Magnetic moments of Tl2MnF4 (P4122)

The starting structure is that of Li2VF4 (P4122), with V replaced by Mn, and Li replaced by Tl.

VASP relaxed the atoms and the lattice in PBE+U, with PBE PAW potentials (F, Mn_pv, Tl_d), a 520 eV cutoff, Gaussian smearing of 0.05 eV, U = 3.9 eV on Mn d and 3×3×2 k-points along the computed cell's own vectors. r2SCAN was run once at that geometry, with no U, from the same starting spins. The spins are collinear and spin–orbit coupling is left out, so no moment has an orbital part. An atom's moment is the part within a sphere round it, so the atoms' moments needn't add up to the cell's. In a test, such moments on V to Ni lay typically 0.2 to 0.4 μB from measured ordered moments. In a test, a search of spin orders like the one below ended with antiparallel spins for three in four known antiferromagnets, and with parallel ones for seven in eight ferromagnets.

Computing times, on virtual CPUs of a shared Intel Xeon server
Method | k-points | Work | Runs | Total CPU time
PBE+U (VASP) | 3×3×2 | 1 cell of 28 atoms, relaxed | 4 | 2.9 h
r2SCAN (VASP) | 3×3×2 | 1 cell of 28 atoms, fixed geometry | 1 | 71 min
A total includes any relaxation, mostly from another method's geometry, and further runs for band edges, spin states, other properties or references, whose cells and meshes can differ.

The atoms moved far, or the cell changed much in shape, as it relaxed. So its bonds may not be those of the starting structure. The PBE+U formation energy is against the pure elements, each relaxed by the same method but with no U on Mn. It includes the fitted corrections of Wang et al. (2021) that the Materials Project uses: −0.462 eV for each F and −1.668 eV for each Mn. In a test on known compounds, such values lay typically 0.05 eV per atom from measured enthalpies, and over 0.18 in one case of ten. It doesn't show whether the crystal is stable against other compounds.

The crystal is tetragonal (P4122). Its 28-atom cell in JSON:
{"lattice_angstrom": [[7.7155, 0.0, 0.0], [0.0, 7.7155, 0.0], [0.0, 0.0, 9.7367]], "species": ["F", "F", "F", "F", "F", "F", "F", "F", "F", "F", "F", "F", "F", "F", "F", "F", "Mn", "Mn", "Mn", "Mn", "Tl", "Tl", "Tl", "Tl", "Tl", "Tl", "Tl", "Tl"], "fractional": [[0.0208, 0.1976, 0.7761], [0.0208, 0.8024, 0.7239], [0.1976, 0.0208, 0.9739], [0.1976, 0.9792, 0.5261], [0.1966, 0.4111, 0.0269], [0.1966, 0.5889, 0.4731], [0.4111, 0.1966, 0.7231], [0.4111, 0.8034, 0.7769], [0.5889, 0.1966, 0.2769], [0.5889, 0.8034, 0.2231], [0.8034, 0.5889, 0.5269], [0.8034, 0.4111, 0.9731], [0.8024, 0.9792, 0.4739], [0.8024, 0.0208, 0.0261], [0.9792, 0.1976, 0.2239], [0.9792, 0.8024, 0.2761], [0.0, 0.2208, 0.0], [0.0, 0.7792, 0.5], [0.2208, 0.0, 0.75], [0.7792, 0.0, 0.25], [0.2592, 0.2592, 0.375], [0.2592, 0.7408, 0.125], [0.2213, 0.5, 0.75], [0.5, 0.2213, 0.0], [0.5, 0.7787, 0.5], [0.7787, 0.5, 0.25], [0.7408, 0.2592, 0.625], [0.7408, 0.7408, 0.875]]}

Spin moments in μB, in the same order of atoms:
PBE+U: 0.03 0.03 0.03 0.03 0.02 0.02 0.02 0.02 0.02 0.02 0.02 0.02 0.03 0.03 0.03 0.03 4.67 4.67 4.67 4.67 0.00 0.00 0.00 0.00 0.00 0.00 0.00 0.00
r2SCAN: 0.05 0.05 0.05 0.05 0.03 0.03 0.03 0.03 0.03 0.03 0.03 0.03 0.05 0.05 0.05 0.05 4.61 4.61 4.61 4.61 0.01 0.01 0.00 0.00 0.00 0.00 0.01 0.01

Property | Method and value
Net spin moment of the 28-atom cell | PBE+U gives 20.00 μB, r2SCAN gives 20.00 μB
Formation energy | PBE+U gives −2.400 eV/atom
Volume | PBE+U gives 20.70 Å³ per atom

In PBE+U the state given has parallel spins, and a gap at the computed k-points. Its spins started with sizes of 5 μB on Mn. The crystal was first relaxed from a start with parallel spins, and two other patterns of signs were then tried at that geometry. The first state is the one given. The nearest other had antiparallel spins that cancel, and lay within 1 meV per atom of Mn of it, above or below. So small a difference leaves the true order open. The relaxation kept the symmetry of the atoms and their starting spins. Any distortions of under 0.02 Å were then averaged out.